Tetragonal Ti2PtRhCu2Al2 from first principles

Ti2PtRhCu2Al2 was modelled from Ti2PtNiCu2Al2 (P-4m2) by replacing Ni by Rh.

The geometry is from r2SCAN (our DFT code, 500 eV cutoff) under symmetry constraints. Values from PBEsol (our DFT code) follow a separate relaxation.

Computing times, on virtual CPUs of a shared AMD EPYC server
Method | k-points | One run
r2SCAN (our DFT code) | 9×9×6 | 54 s on 1 CPU
PBEsol (our DFT code) | 9×9×6 | 37 s on 1 CPU
SCAN (VASP) | 9×9×6 | not given
HSE06 (our DFT code) | 7×7×5 | 50 s on 4 CPUs
One run is the wall time to compute the 8-atom cell from scratch, at fixed geometry with those k-points, plus any analysis of its bands, orbitals and charges, which differs between methods.

The resistivity is only the part that phonons cause in a perfect, ordered crystal, by the Boltzmann equation with harmonic phonons and no thermal expansion. In tests, half of 74 compounds measured 1.1 to 2 times r2SCAN's value, or 1.2 to 2.1 times PBEsol's, in part from their defects. A quarter measured more, carbides often several times as much, and a few about a third less than was computed. Spin-orbit coupling is left out, and can matter with Pt: in tests with Ta, W, Re, Ir and Pt, leaving it out put the resistivity 4 to 36% low. With a mean free path under about 3 nm a real metal's resistivity begins to saturate. That is left out, and may be why PBEsol puts titanium's and vanadium's about 25% high. Vanadium's is 60% high in r2SCAN, which makes its coupling too strong. The mean over directions is the inverse of the mean conductivity, and is near a polycrystal's value.

{"space_group": "P-4m2 (No. 115)", "abc_angstrom": [4.294, 4.294, 6.093], "angles": [90, 90, 90], "sites": [["Al", "2g", 0.5, 0, 0.247], ["Ti", "2g", 0, 0.5, 0.2458], ["Rh", "1a", 0, 0, 0], ["Cu", "1b", 0.5, 0.5, 0], ["Cu", "1d", 0, 0, 0.5], ["Pt", "1c", 0.5, 0.5, 0.5]]}

Property | r2SCAN | PBEsol
Formation energy (eV/atom) | −0.727 | −0.676
Volume per atom (Å³) | 14.05 | 13.87
Resistivity from phonons at 300 K (mean over directions), in μΩ cm | 68.8 | 76.6
Bulk modulus (GPa) | n/a | 179

It has no band gap in r2SCAN. It has none in HSE06 either.

At 0 K, r2SCAN finds no imaginary vibration in a supercell of 144 atoms, though the machine-learned potential SevenNet-0 finds almost no stiffness against one strain.